Relaxed structures: Mg2Sn2GeO8

In Mg2Sn2GeO8, one Sn atom in 4 was replaced by Si, Ga or Sb. All runs used one cell of 26 atoms, in which the atoms and the lattice relaxed.

Mg2Sn2GeO8 (C2/m), relaxed in r2SCAN:
{"group": "C2/m", "cell": {"a": 11.666, "b": 3.095, "c": 9.843, "beta": 121.31}, "sites": [["Ge", "2a", 0, 0, 0], ["Mg", "4i", 0.2306, 0, 0.6196], ["O", "4i", 0.0954, 0.5, 0.9773], ["O", "4i", 0.1025, 0, 0.2224], ["O", "4i", 0.1246, 0, 0.7269], ["O", "4i", 0.1413, 0.5, 0.4757], ["Sn", "4i", 0.0225, 0.5, 0.7374]]}

Mg2Sn2GeO8 (C2/m), relaxed in r2SCAN+D3(BJ)-ATM:
{"group": "C2/m", "cell": {"a": 11.612, "b": 3.088, "c": 9.825, "beta": 121.45}, "sites": [["Ge", "2a", 0, 0, 0], ["Mg", "4i", 0.2314, 0, 0.62], ["O", "4i", 0.0963, 0.5, 0.9782], ["O", "4i", 0.1026, 0, 0.2229], ["O", "4i", 0.1267, 0, 0.7285], ["O", "4i", 0.1407, 0.5, 0.4759], ["Sn", "4i", 0.0238, 0.5, 0.738]]}

Mg2Sn2GeO8 (started in C2/m), relaxed in PBE0:
{"group": "P-1", "cell": {"a": 3.093, "b": 6.04, "c": 8.591, "alpha": 82.44, "beta": 79.65, "gamma": 75.19}, "sites": [["Ge", "1a", 0, 0, 0], ["Mg", "2i", 0.229, 0.1601, 0.3816], ["O", "2i", 0.1016, 0.0178, 0.7787], ["O", "2i", 0.1217, 0.481, 0.2752], ["O", "2i", 0.3585, 0.8083, 0.4747], ["O", "2i", 0.4062, 0.2121, 0.9759], ["Sn", "2i", 0.4787, 0.3054, 0.7373]]}

Si substituting for Sn in Mg2Sn2GeO8 (C2/m), 1 in 4, relaxed in r2SCAN:
26
Lattice="-5.8207 1.5415 -0.0128 -0.0061 6.1428 -0.0062 -0.6812 -1.5268 -8.2154" pbc="T T T"
O -1.894 3.11 -8.075
O -1.931 -0.014 -8.006
O -0.617 1.599 -6.435
O -6.346 6.116 -6.424
Sn -2.243 0.003 -6.027
Sn -2.279 3.084 -6.048
O -3.531 4.63 -5.995
O -3.505 1.524 -5.933
Mg -5.311 4.651 -5.075
Mg -5.267 1.479 -5.032
O -1.383 -0.04 -4.277
O -1.464 3.113 -4.256
O -4.944 3.087 -4.001
O -4.887 6.129 -3.623
Mg -1.251 1.531 -3.042
Mg -1.11 4.616 -2.922
O -3.122 1.399 -2.266
O -3.095 4.76 -2.251
Sn -4.29 3.086 -2.191
Si -4.006 6.143 -2.221
O -0.23 0.152 -1.865
O -0.294 2.934 -1.86
O -4.621 6.141 -0.619
O -4.581 3.101 -0.202
Ge -0.028 0.021 -0.074
Ge -0.047 3.065 -0.083

Si substituting for Sn in Mg2Sn2GeO8 (C2/m), 1 in 4, relaxed in PBEsol:
26
Lattice="-5.8397 1.5418 -0.0189 -0.0038 6.1526 -0.0051 -0.693 -1.5309 -8.2326" pbc="T T T"
O -1.912 3.112 -8.093
O -1.947 -0.015 -8.03
O -0.619 1.597 -6.438
O -6.368 6.122 -6.434
Sn -2.29 3.087 -6.055
Sn -2.254 0.001 -6.039
O -3.525 1.524 -5.955
O -3.55 4.636 -6.015
Mg -5.292 1.48 -5.051
Mg -5.335 4.66 -5.089
O -1.39 -0.041 -4.283
O -1.471 3.118 -4.258
O -4.968 3.09 -4.018
O -4.913 6.137 -3.65
Mg -1.259 1.53 -3.046
Mg -1.122 4.625 -2.927
O -3.138 1.396 -2.274
O -3.11 4.77 -2.26
Sn -4.306 3.09 -2.204
Si -4.044 6.151 -2.233
O -0.223 0.142 -1.876
O -0.285 2.946 -1.871
O -4.631 6.148 -0.61
O -4.585 3.101 -0.203
Ge -0.022 0.019 -0.071
Ge -0.041 3.071 -0.079

Si substituting for Sn in Mg2Sn2GeO8 (C2/m), 1 in 4, relaxed in r2SCAN+D3(BJ)-ATM:
26
Lattice="-5.7905 1.5382 -0.0019 -0.006 6.1295 -0.0066 -0.6622 -1.5229 -8.19" pbc="T T T"
O -1.873 3.102 -8.055
O -1.91 -0.013 -7.988
O -0.603 1.595 -6.409
O -6.304 6.104 -6.389
Sn -2.232 0.003 -6.013
Sn -2.269 3.077 -6.032
O -3.52 4.62 -5.99
O -3.492 1.52 -5.922
Mg -5.239 1.477 -5.009
Mg -5.281 4.643 -5.05
O -1.379 -0.04 -4.262
O -1.459 3.108 -4.24
O -4.908 3.081 -3.98
O -4.85 6.116 -3.605
Mg -1.234 1.528 -3.034
Mg -1.097 4.607 -2.911
O -3.09 1.397 -2.244
Sn -4.251 3.08 -2.172
O -3.063 4.751 -2.229
Si -3.975 6.131 -2.201
O -0.216 0.149 -1.861
O -0.279 2.93 -1.857
O -4.585 6.129 -0.596
O -4.546 3.094 -0.183
Ge -0.022 0.019 -0.072
Ge -0.042 3.058 -0.079

Si substituting for Sn in Mg2Sn2GeO8 (C2/m), 1 in 4, relaxed in PBE0:
26
Lattice="-5.8323 1.5383 -0.0278 -0.005 6.134 -0.004 -0.7048 -1.5277 -8.2212" pbc="T T T"
O -1.915 3.104 -8.073
O -1.952 -0.016 -8.003
O -0.642 1.595 -6.452
O -6.381 6.102 -6.454
Sn -2.283 3.077 -6.051
Sn -2.249 0.002 -6.029
O -3.527 4.621 -5.985
O -3.506 1.52 -5.929
Mg -5.325 4.642 -5.086
Mg -5.277 1.476 -5.037
O -1.384 -0.04 -4.288
O -1.466 3.106 -4.266
O -4.963 3.082 -4.012
O -4.908 6.118 -3.634
Mg -1.264 1.527 -3.045
Mg -1.121 4.607 -2.928
O -3.151 1.396 -2.283
O -3.124 4.748 -2.266
Sn -4.314 3.079 -2.207
Si -4.034 6.131 -2.232
O -0.237 0.151 -1.864
O -0.303 2.929 -1.859
O -4.648 6.129 -0.637
O -4.609 3.094 -0.228
Ge -0.038 0.023 -0.076
Ge -0.054 3.061 -0.086

Si substituting for Sn in Mg2Sn2GeO8 (C2/m), 1 in 4, relaxed in HSE06:
26
Lattice="-5.8317 1.5381 -0.028 -0.005 6.1337 -0.004 -0.705 -1.5276 -8.2253" pbc="T T T"
O -1.916 3.103 -8.078
O -1.953 -0.016 -8.008
O -0.643 1.595 -6.456
O -6.381 6.101 -6.458
Sn -2.282 3.077 -6.054
Sn -2.247 0.002 -6.033
O -3.526 4.621 -5.987
O -3.505 1.52 -5.931
Mg -5.324 4.641 -5.087
Mg -5.275 1.476 -5.037
O -1.383 -0.04 -4.291
O -1.465 3.106 -4.269
O -4.962 3.082 -4.013
O -4.908 6.117 -3.636
Mg -1.264 1.527 -3.048
Mg -1.121 4.607 -2.931
O -3.151 1.396 -2.284
O -3.124 4.748 -2.267
Sn -4.316 3.079 -2.207
Si -4.034 6.131 -2.233
O -0.238 0.151 -1.865
O -0.303 2.929 -1.86
O -4.648 6.129 -0.638
O -4.609 3.094 -0.228
Ge -0.039 0.023 -0.077
Ge -0.055 3.061 -0.086

Ga substituting for Sn in Mg2Sn2GeO8 (C2/m), 1 in 4, spin-polarized, relaxed in r2SCAN:
26
Lattice="-5.8034 1.4045 0.0324 0.1329 6.1223 0.0508 -0.6738 -1.6131 -8.3557" pbc="T T T"
O -1.889 -0.112 -8.163
O -1.843 2.981 -8.144
O -0.568 1.42 -6.492
O -0.471 4.464 -6.466
Sn -2.191 -0.131 -6.154
Sn -2.196 2.956 -6.122
O -3.432 1.411 -6.011
O -3.409 4.534 -5.985
Mg -5.21 1.45 -5.169
Mg -5.23 4.495 -5.131
O -1.327 -0.134 -4.35
O -1.38 3.022 -4.327
O -4.927 2.954 -3.973
O -4.798 6.016 -3.822
Mg -1.146 1.456 -3.086
Mg -1.094 4.493 -2.95
O -2.977 1.414 -2.281
O -2.965 4.58 -2.275
Sn -4.165 3.001 -2.169
Ga -3.982 6.107 -2.037
O -5.895 1.4 -1.866
O -0.126 2.971 -1.858
O -4.55 2.911 -0.156
O -4.517 5.948 -0.203
Ge 0.041 3.046 -0.032
Ge 0.123 6.09 -0.006

Ga substituting for Sn in Mg2Sn2GeO8 (C2/m), 1 in 4, spin-polarized, relaxed in PBEsol:
26
Lattice="-5.8495 1.528 0.0184 0.0125 6.1596 0.0026 -0.6481 -1.5448 -8.3183" pbc="T T T"
O -1.905 3.085 -8.168
O -1.906 -0.018 -8.135
O -0.611 1.557 -6.481
O -0.562 4.586 -6.47
Sn -2.243 -0.013 -6.126
Sn -2.257 3.074 -6.132
O -3.521 4.622 -6.054
O -3.511 1.523 -6.018
Mg -5.29 1.501 -5.111
Mg -5.308 4.641 -5.131
O -1.406 -0.034 -4.335
O -1.437 3.099 -4.325
O -5.003 3.079 -3.994
O -4.946 6.141 -3.834
Mg -1.201 1.534 -3.08
Mg -1.103 4.611 -2.998
O -3.02 1.512 -2.263
Sn -4.244 3.081 -2.174
O -2.989 4.638 -2.249
Ga -4.061 6.154 -2.173
O -0.147 0.082 -1.89
O -0.156 2.993 -1.884
O -4.652 6.141 -0.315
Ge -0.009 -0.004 -0.057
O -4.615 3.072 -0.15
Ge -0.012 3.08 -0.056

Ga substituting for Sn in Mg2Sn2GeO8 (C2/m), 1 in 4, spin-polarized, relaxed in r2SCAN+D3(BJ)-ATM:
26
Lattice="-5.7752 1.404 0.045 0.1293 6.1085 0.0463 -0.65 -1.6037 -8.3331" pbc="T T T"
O -1.863 -0.103 -8.149
O -1.821 2.981 -8.13
O -0.551 1.427 -6.472
O -0.457 4.466 -6.448
Sn -2.175 -0.126 -6.143
Sn -2.183 2.954 -6.111
O -3.417 1.411 -6.002
O -3.396 4.528 -5.978
Mg -5.178 1.445 -5.146
Mg -5.2 4.483 -5.109
O -1.318 -0.13 -4.338
O -1.373 3.018 -4.316
O -4.891 2.947 -3.952
O -4.765 6.004 -3.806
Mg -1.13 1.455 -3.08
Mg -1.082 4.487 -2.944
O -2.946 1.412 -2.26
O -2.938 4.577 -2.257
Sn -4.13 2.998 -2.149
Ga -3.961 6.099 -2.017
O -0.113 2.967 -1.857
O -5.854 1.396 -1.85
O -4.487 5.939 -0.182
O -4.518 2.908 -0.137
Ge 0.042 3.041 -0.032
Ge 0.125 6.078 -0.008

Ga substituting for Sn in Mg2Sn2GeO8 (C2/m), 1 in 4, spin-polarized, relaxed in PBE0:
26
Lattice="-5.8573 1.4248 0.0104 0.1101 6.111 0.0334 -0.6986 -1.5836 -8.318" pbc="T T T"
O -1.918 -0.085 -8.115
O -1.885 3.004 -8.105
O -0.598 1.454 -6.474
O -0.507 4.49 -6.457
Sn -2.214 -0.099 -6.108
Sn -2.245 2.984 -6.097
O -3.464 1.435 -5.982
O -3.452 4.555 -5.957
Mg -5.287 1.483 -5.204
Mg -5.323 4.487 -5.184
O -1.331 -0.127 -4.335
O -1.395 3.046 -4.324
O -4.999 2.975 -3.994
O -4.797 6.031 -3.877
Mg -1.176 1.466 -3.095
Mg -1.19 4.505 -2.925
O -3.03 1.442 -2.295
O -3.042 4.58 -2.274
Sn -4.235 3.012 -2.202
Ga -4.021 6.111 -2.012
O -5.953 1.4 -1.887
O -0.146 2.988 -1.867
O -4.632 2.936 -0.203
O -4.599 5.967 -0.216
Ge 0.017 3.043 -0.044
Ge 0.092 6.085 -0.02

Ga substituting for Sn in Mg2Sn2GeO8 (C2/m), 1 in 4, spin-polarized, relaxed in HSE06:
26
Lattice="-5.8527 1.4186 0.0113 0.1165 6.1111 0.038 -0.7002 -1.5906 -8.3269" pbc="T T T"
O -1.917 -0.092 -8.123
O -1.882 2.996 -8.111
O -0.596 1.444 -6.479
O -0.504 4.48 -6.461
Sn -2.211 -0.107 -6.115
Sn -2.238 2.976 -6.101
O -3.459 1.428 -5.986
O -3.444 4.549 -5.959
Mg -5.279 1.479 -5.204
Mg -5.314 4.484 -5.181
O -1.327 -0.132 -4.34
O -1.392 3.04 -4.327
O -4.993 2.969 -3.993
O -4.795 6.025 -3.875
Mg -1.173 1.461 -3.097
Mg -1.184 4.498 -2.928
O -3.027 1.436 -2.296
O -3.037 4.577 -2.276
Sn -4.23 3.008 -2.2
Ga -4.018 6.108 -2.011
O -5.947 1.393 -1.887
O -0.144 2.986 -1.865
O -4.626 2.928 -0.2
O -4.59 5.959 -0.213
Ge 0.02 3.042 -0.041
Ge 0.098 6.084 -0.016

Sb substituting for Sn in Mg2Sn2GeO8 (C2/m), 1 in 4, relaxed in r2SCAN:
26
Lattice="-5.8792 1.5575 0.0128 -0.003 6.2186 -0.0008 -0.6534 -1.5534 -8.3986" pbc="T T T"
Ge -0.684 4.671 -8.398
O -1.913 0.003 -8.202
O -1.914 3.11 -8.207
O -0.622 1.55 -6.526
O -0.623 4.674 -6.529
Sn -2.295 0.001 -6.182
Sn -2.299 3.113 -6.19
O -3.539 1.557 -6.077
O -3.545 4.665 -6.088
Mg -5.355 1.566 -5.215
Mg -5.355 4.656 -5.221
O -1.466 -0.009 -4.387
O -1.444 3.12 -4.415
O -5.057 3.112 -3.991
O -5.025 6.221 -3.991
Mg -1.161 1.567 -3.208
Mg -1.142 4.654 -3.181
O -2.965 1.595 -2.305
O -2.962 4.625 -2.302
Sn -4.274 3.11 -2.18
Sb -4.159 6.217 -2.206
O -5.959 1.579 -1.855
O -5.953 4.65 -1.859
O -4.664 3.114 -0.171
O -4.678 6.222 -0.154
Ge -0.034 3.106 0

Sb substituting for Sn in Mg2Sn2GeO8 (C2/m), 1 in 4, relaxed in PBEsol:
26
Lattice="-5.906 1.5607 0.0009 -0.0023 6.234 -0.0003 -0.6737 -1.558 -8.4119" pbc="T T T"
Ge -0.694 -1.552 -8.407
Ge -0.698 1.554 -8.407
O -1.933 0.003 -8.218
O -1.931 3.116 -8.22
O -0.625 1.553 -6.526
O -0.628 4.683 -6.529
Sn -2.319 0 -6.19
Sn -2.321 3.12 -6.197
O -3.57 1.56 -6.097
O -3.574 4.676 -6.106
Mg -5.397 1.57 -5.241
Mg -5.395 4.667 -5.246
O -1.48 -0.007 -4.394
O -1.463 3.125 -4.416
O -5.096 3.119 -4.01
O -5.072 6.235 -4.017
Mg -1.174 1.567 -3.211
Mg -1.166 4.668 -3.189
O -2.987 1.586 -2.305
O -2.986 4.65 -2.301
Sn -4.289 3.117 -2.203
Sb -4.214 6.234 -2.221
O -5.98 1.568 -1.877
O -5.976 4.674 -1.881
O -4.679 3.12 -0.185
O -4.684 6.236 -0.166

Sb substituting for Sn in Mg2Sn2GeO8 (C2/m), 1 in 4, relaxed in r2SCAN+D3(BJ)-ATM:
26
Lattice="-5.8509 1.5502 0.0255 0.0007 6.2034 0.0025 -0.6342 -1.5545 -8.3707" pbc="T T T"
Ge -0.661 4.655 -8.367
O -1.893 -0.001 -8.178
O -1.892 3.099 -8.182
O -0.607 1.54 -6.499
O -0.605 4.657 -6.5
Sn -2.283 -0.004 -6.162
Sn -2.285 3.101 -6.169
O -3.524 1.549 -6.061
O -3.528 4.65 -6.071
Mg -5.326 1.558 -5.189
Mg -5.323 4.642 -5.194
O -1.458 -0.013 -4.369
O -1.434 3.109 -4.395
O -5.017 3.1 -3.967
O -4.981 6.201 -3.965
Mg -1.143 1.558 -3.193
Mg -1.12 4.637 -3.163
O -2.93 1.588 -2.28
O -2.925 4.608 -2.276
Sn -4.239 3.098 -2.158
Sb -4.117 6.198 -2.181
O -5.926 1.574 -1.838
O -5.917 4.635 -1.841
O -4.633 3.102 -0.151
O -4.647 6.202 -0.131
Ge -0.032 3.099 0.002

Sb substituting for Sn in Mg2Sn2GeO8 (C2/m), 1 in 4, relaxed in HSE06:
26
Lattice="-5.8866 1.5565 -0.0072 -0.0024 6.2169 0.0001 -0.6833 -1.5542 -8.4122" pbc="T T T"
Ge -0.712 1.55 -8.409
Ge -0.71 4.669 -8.409
O -1.93 0.002 -8.207
O -1.93 3.107 -8.21
O -0.648 1.546 -6.544
O -0.651 4.672 -6.547
Sn -2.306 0 -6.196
Sn -2.309 3.111 -6.204
O -3.542 1.555 -6.081
O -3.547 4.663 -6.091
Mg -5.371 1.565 -5.229
Mg -5.369 4.654 -5.235
O -1.477 -0.009 -4.408
O -1.455 3.117 -4.434
O -5.088 3.11 -4.004
O -5.058 6.218 -4.006
Mg -1.186 1.565 -3.228
Mg -1.173 4.651 -3.204
O -3.002 1.588 -2.335
O -3.001 4.629 -2.331
Sn -4.294 3.108 -2.203
Sb -4.202 6.215 -2.222
O -5.957 1.57 -1.868
O -5.952 4.657 -1.872
O -4.68 3.113 -0.201
O -4.69 6.22 -0.18
